Computed properties of CaMgTl2Br3Cl3 (P1)

CaMgTl2Br3Cl3 was built from SrMgTl2Cl6 (R-3) by replacing Sr by Ca, then replacing 50% of the Cl by Br in an ordered pattern.

We optimised the atoms and lattice with plane-wave PBEsol in our DFT code. We then ran G0W0@PBEsol (VASP) on the result.

Computing times, on virtual CPUs of a shared AMD EPYC server
Method | k-points | One run
PBEsol (our DFT code) | 5×5×5 | 99 s on 1 CPU
r2SCAN (our DFT code) | 5×5×5 | 85 s on 1 CPU
HSE06 (our DFT code) | 3×3×3 | 74 s on 1 CPU
DSH (our DFT code) | 3×3×3 | 2.1 min on 1 CPU
G0W0@PBEsol (VASP) | 2×2×2 | not given
evGW@r2SCAN (VASP) | 2×2×2 | not given
One run is the wall time to compute the 10-atom cell from scratch, at fixed geometry with those k-points, plus any analysis of its bands, orbitals and charges, which differs between methods. One run of DSH (our DFT code) leaves out the run for its permittivity.

The G0W0@PBEsol gap is rough, as its basis and k-mesh aren't fully converged. Spin-orbit coupling is left out of the properties listed below, though the crystal holds Tl. The formation energy's elemental references include the Br2 molecule.

data_CaMgTl2Br3Cl3
_symmetry_space_group_name_H-M 'P1'
_symmetry_Int_Tables_number 1
_cell_length_a 7.042
_cell_length_b 7.224
_cell_length_c 7.374
_cell_angle_alpha 117.76
_cell_angle_beta 116.88
_cell_angle_gamma 91.94
loop_
_atom_site_label
_atom_site_fract_x
_atom_site_fract_y
_atom_site_fract_z
Mg1 0.497 0.5089 0.0024
Br1 0.65 0.1699 0.9591
Cl1 0.3468 0.8217 0.0632
Br2 0.2406 0.2999 0.5158
Br3 0.7658 0.7094 0.4887
Cl2 0.8055 0.6792 0.0041
Cl3 0.1877 0.3219 0.99
Ca1 0.0116 0.9966 0.0023
Tl1 0.2402 0.7288 0.4566
Tl2 0.7548 0.2637 0.5178

At 0 K, PBEsol finds a vibration that is very soft or unstable. Local-orbital LDA in the program SIESTA and r2SCAN in our DFT code relax the crystal into a higher symmetry, or very nearly so. Its PBEsol energy of mixing from CaMgTl2Cl6 and CaMgTl2Br6 in the R-3 structure is −4 meV/atom.

Property | Method and value
Band gap (eV) | PBEsol gives 3.50, G0W0@PBEsol gives 5.19
Formation energy (eV/atom) | PBEsol gives −1.606
Volume per atom (Å³) | PBEsol gives 28.15
Bulk modulus (GPa) | PBEsol gives 26

In PBEsol the gap is indirect; the valence edge is mainly Br p and Tl s; the conduction edge is mainly Tl p. evGW@r2SCAN tends to overestimate gaps. The self-consistent evGW@r2SCAN in the program VASP gives a band gap of 6.15 eV. The machine-learned potential MACE-MPA-0 disagrees on the volume per atom, giving 30.43 Å³.